Relaxed structures: NbWSe4

One point defect at a time was put into NbWSe4: W-on-Se antisite (next to 3 Nb); W vacancy; H interstitial. The perfect cell has 24 atoms. Its lattice was held, and the atoms relaxed.

NbWSe4 (P-6m2), relaxed in rVV10:
{"group": "P-6m2", "cell": {"a": 3.427, "c": 13.069}, "sites": [["Nb", "1c", "1/3", "2/3", 0], ["Se", "2h", "1/3", "2/3", 0.3723], ["Se", "2i", "2/3", "1/3", 0.1317], ["W", "1f", "2/3", "1/3", 0.5]]}

A neutral W-on-Se antisite (next to 3 Nb) in NbWSe4 (P-6m2), 24-atom cell, relaxed in rVV10:
24
Lattice="6.8545 0 0 -3.4272 5.9361 0 0 0 13.0687" pbc="T T T"
Nb 0.094 1.919 0.025
Nb 3.313 1.916 0.038
Nb -1.72 5.069 0.038
Se 5.136 0.963 1.76
Se 0.017 3.965 1.759
Se 3.399 3.97 1.763
W 1.687 0.996 1.852
Se 0.017 1.968 4.83
Se 3.418 1.969 4.83
Se 1.717 4.944 4.826
Se -1.711 4.959 4.83
W 1.717 0.986 6.519
W 5.144 0.979 6.494
W 0.009 3.958 6.493
W 3.424 3.958 6.494
Se -0.005 1.981 8.17
Se 3.439 1.981 8.171
Se -1.71 4.934 8.17
Se 1.716 4.944 8.176
Se 1.707 0.988 11.218
Se 5.129 0.972 11.389
Se 0.005 3.968 11.389
Se 3.408 3.963 11.395
Nb 1.707 4.946 13.053

A neutral W vacancy in NbWSe4 (P-6m2), 24-atom cell, relaxed in rVV10:
{"group": "P-6m2", "cell": {"a": 6.854, "c": 13.069}, "sites": [["Nb", "1c", "1/3", "2/3", 0], ["Nb", "3j", 0.3365, 0.1682, 0], ["Se", "2g", 0, 0, 0.1304], ["Se", "2h", "1/3", "2/3", 0.3767], ["Se", "6n", 0.0008, 0.5004, 0.1323], ["Se", "6n", 0.3386, 0.1693, 0.3718], ["W", "3k", 0.508, 0.0159, 0.5]]}

A neutral H interstitial in NbWSe4 (P-6m2), 24-atom cell, relaxed in rVV10:
{"group": "P-6m2", "cell": {"a": 6.854, "c": 13.069}, "sites": [["H", "1a", 0, 0, 0], ["Nb", "1e", "2/3", "1/3", 0], ["Nb", "3j", 0.1619, 0.3238, 0], ["Se", "2h", "1/3", "2/3", 0.1288], ["Se", "2i", "2/3", "1/3", 0.3725], ["Se", "6n", 0.1667, 0.3334, 0.3723], ["Se", "6n", 0.3387, 0.1693, 0.1341], ["W", "1d", "1/3", "2/3", 0.5], ["W", "3k", 0.3331, 0.1666, 0.5]]}
